Relaxed structures: PtAuBi6

One point defect at a time was put into PtAuBi6: Pt vacancy; Au vacancy. The perfect cell has 32 atoms. Its lattice was held, and the atoms relaxed.

PtAuBi6 (C2/m), relaxed in r2SCAN:
{"group": "C2/m", "cell": {"a": 14.142, "b": 10.011, "c": 10.041, "beta": 134.66}, "sites": [["Au", "4f", 0.25, 0.25, 0.5], ["Bi", "4i", 0.1456, 0, 0.3021], ["Bi", "4i", 0.1667, 0, 0.0118], ["Bi", "8j", 0.0056, 0.3439, 0.8496], ["Bi", "8j", 0.1557, 0.1565, 0.6621], ["Pt", "4e", 0.25, 0.25, 0]]}

PtAuBi6 (C2/m), relaxed in PBEsol:
{"group": "C2/m", "cell": {"a": 14.035, "b": 9.935, "c": 9.962, "beta": 134.67}, "sites": [["Au", "4f", 0.25, 0.25, 0.5], ["Bi", "4i", 0.1444, 0, 0.3023], ["Bi", "4i", 0.1681, 0, 0.0129], ["Bi", "8j", 0.005, 0.3429, 0.8489], ["Bi", "8j", 0.1566, 0.1566, 0.6625], ["Pt", "4e", 0.25, 0.25, 0]]}

A neutral Pt vacancy in PtAuBi6 (C2/m), 32-atom cell, relaxed in r2SCAN:
31
Lattice="0 10.0106 0 -7.0583 0 7.1419 7.0832 0 7.1433" pbc="T T T"
Bi 0.009 0.002 2.121
Au 0.006 2.503 3.571
Au 0.006 7.508 3.571
Bi 4.544 3.404 4.671
Bi 4.616 6.532 4.737
Bi -2.467 8.472 4.725
Bi -2.453 1.577 4.906
Bi 0.003 5.003 5.021
Bi 1.148 1.566 6.092
Bi -5.895 6.501 6.055
Bi 1.134 8.436 6.08
Bi -5.844 3.345 6.157
Bi 4.822 0.004 7.098
Bi -4.706 0.06 7.121
Pt 3.548 2.503 7.143
Pt -3.523 7.508 7.142
Pt 3.548 7.508 7.143
Bi -2.34 4.946 7.163
Bi 2.273 5.001 7.188
Bi -1.202 1.661 8.128
Bi 5.948 3.439 8.194
Bi 5.962 6.58 8.206
Bi -1.151 8.515 8.23
Bi -0.058 5.012 9.3
Bi -4.593 3.428 9.379
Bi 2.48 8.484 9.549
Bi 2.552 1.601 9.615
Bi -4.579 6.544 9.56
Au 0.019 2.503 10.714
Au 0.019 7.508 10.714
Bi 0.095 10.004 12.127

A neutral Pt vacancy in PtAuBi6 (C2/m), 32-atom cell, relaxed in PBEsol:
31
Lattice="0 9.9347 0 -7.005 0 7.0831 7.0302 0 7.0851" pbc="T T T"
Bi -0.001 0.004 2.1
Au 0.006 2.484 3.542
Au 0.006 7.451 3.542
Bi 4.516 3.378 4.632
Bi 4.575 6.493 4.685
Bi -2.423 8.462 4.712
Bi -2.449 1.668 4.898
Bi 0.013 4.964 4.984
Bi -5.851 6.457 5.999
Bi 1.126 8.382 6.021
Bi 1.096 1.591 6.073
Bi -5.707 3.288 6.053
Bi 4.78 0.004 7.017
Bi -2.402 4.863 7.042
Bi -4.591 0.104 7.125
Pt 3.521 2.484 7.085
Pt -3.496 7.451 7.084
Pt 3.521 7.451 7.085
Bi 2.262 4.963 7.152
Bi -1.286 1.679 8.114
Bi 5.947 3.377 8.096
Bi 5.917 6.52 8.148
Bi -1.141 8.445 8.168
Bi -0.118 4.97 9.206
Bi -4.543 3.3 9.27
Bi 2.527 1.59 9.537
Bi -4.569 6.44 9.455
Bi 2.468 8.409 9.484
Au 0.019 2.484 10.626
Au 0.019 7.451 10.626
Bi 0.156 9.932 12.046

A neutral Au vacancy in PtAuBi6 (C2/m), 32-atom cell, relaxed in r2SCAN:
31
Lattice="0 10.0106 0 -7.0583 0 7.1419 7.0832 0 7.1433" pbc="T T T"
Bi -1.092 3.296 1.179
Bi -0.137 0.157 2.269
Bi 2.322 3.412 2.398
Au 0.006 7.508 3.571
Bi -2.31 1.594 4.744
Bi 4.539 3.406 4.685
Bi 4.604 6.539 4.739
Bi -2.478 8.482 4.739
Bi 0.149 4.848 4.874
Bi 1.104 1.709 5.964
Bi 1.178 8.521 6.026
Bi -5.942 3.441 6.092
Bi -5.946 6.582 6.109
Bi -2.23 4.995 7.003
Pt -3.523 2.503 7.142
Pt 3.548 2.503 7.143
Pt -3.523 7.508 7.142
Pt 3.548 7.508 7.143
Bi 4.842 10.004 7.1
Bi 2.253 5.012 7.186
Bi -4.816 0.011 7.282
Bi -1.104 1.564 8.192
Bi -1.1 8.434 8.176
Bi 5.918 6.494 8.259
Bi -0.084 5.001 9.295
Bi -4.568 6.534 9.546
Bi 2.491 8.477 9.547
Bi 2.556 1.599 9.601
Au 0.019 2.503 10.714
Au 0.019 7.508 10.714
Bi 0.121 0.004 12.133

A neutral Au vacancy in PtAuBi6 (C2/m), 32-atom cell, relaxed in PBEsol:
31
Lattice="0 9.9347 0 -7.005 0 7.0831 7.0302 0 7.0851" pbc="T T T"
Bi -1.116 3.258 1.256
Bi -0.096 0.182 2.328
Bi 2.256 3.306 2.389
Au 0.006 7.451 3.542
Bi 4.509 3.375 4.645
Bi -2.243 1.662 4.695
Bi 4.571 6.494 4.697
Bi -2.436 8.457 4.711
Bi 0.108 4.785 4.756
Bi 1.128 1.71 5.828
Bi -5.899 6.531 6.047
Bi 1.169 8.456 5.975
Bi -5.929 3.391 6.073
Bi -2.226 4.958 6.933
Pt -3.496 2.484 7.084
Pt 3.521 2.484 7.085
Bi 2.226 4.971 7.083
Pt -3.496 7.451 7.084
Pt 3.521 7.451 7.085
Bi 4.817 9.931 7.086
Bi -4.766 0.009 7.234
Bi -1.064 1.577 8.094
Bi -1.093 8.371 8.12
Bi 5.874 6.446 8.195
Bi -0.089 4.961 9.213
Bi 2.534 1.592 9.524
Bi -4.557 6.445 9.457
Bi 2.472 8.408 9.472
Au 0.019 2.484 10.626
Au 0.019 7.451 10.626
Bi 0.127 0.006 12.04
